Relaxed structures: YVSi2

Films of YVSi2 were cut with (010) or (110) faces. Each has the bulk's composition, and bare surfaces. Indices refer to the conventional cell of the ordered crystal (Pmc21). The in-plane lattice was held at the bulk's, and all atoms relaxed.

The (010) surface of YVSi2 (Pmc21), 10.8 Å film, relaxed in PBE (Quantum ESPRESSO):
16
Lattice="6.8945 0 0 0 3.7591 0 0 0 22.5095" pbc="T T F"
Y 2.337 0 6.445
Si 0.041 1.88 6.531
Si 6.662 0 7.966
V 4.728 1.88 8.11
Si 3.12 0 9.058
V 1.299 1.88 9.174
Si 3.669 1.88 10.467
Y 5.722 0 10.559
Y 2.274 0 11.95
Si 0.222 1.88 12.043
V 4.746 1.88 13.336
Si 6.567 0 13.452
V 1.281 1.88 14.4
Si 3.214 0 14.544
Si 3.488 1.88 15.978
Y 5.784 0 16.065

The (110) surface of YVSi2 (Pmc21), 9.2 Å film, relaxed in PBE (Quantum ESPRESSO):
24
Lattice="6.8945 0 0 0 6.565 0 0 0 21.6641" pbc="T T F"
Si 6.834 0.112 6.732
Si 3.11 2.307 6.71
Y 5.778 3.751 7.13
Y 2.29 5.084 7.735
V 4.697 0.678 7.873
V 1.313 1.656 8.417
Si 3.736 2.898 8.897
Si 6.664 6.113 9.02
Si 0.341 3.883 9.53
Si 3.087 0.422 9.736
Y 5.72 1.702 10.449
V 4.693 5.007 10.379
Y 2.272 2.819 11.215
V 1.246 6.078 11.285
Si 6.534 4.098 11.928
Si 3.788 0.637 12.134
Si 3.217 4.972 12.645
Si 0.288 1.623 12.767
V 4.76 2.864 13.247
V 1.249 3.842 13.792
Y 5.737 6.001 13.929
Y 2.33 0.77 14.534
Si 3.387 4.408 14.932
Si 6.557 2.214 14.955
